Relaxed structures: Ti3Nb3Al2C4

The amount of Hf in Ti3Nb3Al2C4 was varied, by putting it in place of one Ti atom (6-fold site) in cells of 36 and 24 atoms. In each cell the atoms and the lattice relaxed.

Ti3Nb3Al2C4 (P-3m1), relaxed in PBEsol (VASP):
{"group": "P-3m1", "cell": {"a": 3.083, "c": 18.655}, "sites": [["Al", "2c", 0, 0, 0.2513], ["C", "2d", "1/3", "2/3", 0.0675], ["C", "2d", "1/3", "2/3", 0.4279], ["Nb", "1b", 0, 0, 0.5], ["Nb", "2d", "1/3", "2/3", 0.8689], ["Ti", "1a", 0, 0, 0], ["Ti", "2d", "1/3", "2/3", 0.6293]]}

Hf substituting for Ti (6-fold site) in Ti3Nb3Al2C4 (P-3m1), 11.1% Hf, relaxed in PBEsol (VASP):
{"group": "P-31m", "cell": {"a": 5.361, "c": 18.72}, "sites": [["Al", "2e", 0, 0, 0.2531], ["Al", "4h", "1/3", "2/3", 0.2528], ["C", "6k", 0, 0.3333, 0.4285], ["C", "6k", 0, 0.3392, 0.0701], ["Hf", "1a", 0, 0, 0], ["Nb", "1b", 0, 0, 0.5], ["Nb", "2d", "1/3", "2/3", 0.5], ["Nb", "6k", 0, 0.3335, 0.8664], ["Ti", "2c", "1/3", "2/3", 0], ["Ti", "6k", 0, 0.3334, 0.6282]]}

Hf substituting for Ti (6-fold site) in Ti3Nb3Al2C4 (P-3m1), 16.7% Hf, relaxed in PBEsol (VASP):
{"group": "P-3m1", "cell": {"a": 3.102, "c": 37.461}, "sites": [["Al", "2c", 0, 0, 0.1289], ["Al", "2c", 0, 0, 0.3754], ["C", "2d", "1/3", "2/3", 0.0375], ["C", "2d", "1/3", "2/3", 0.2165], ["C", "2d", "1/3", "2/3", 0.5335], ["C", "2d", "1/3", "2/3", 0.7121], ["Hf", "1a", 0, 0, 0], ["Nb", "2c", 0, 0, 0.2522], ["Nb", "2d", "1/3", "2/3", 0.4351], ["Nb", "2d", "1/3", "2/3", 0.9307], ["Ti", "1b", 0, 0, 0.5], ["Ti", "2d", "1/3", "2/3", 0.3162], ["Ti", "2d", "1/3", "2/3", 0.8118]]}
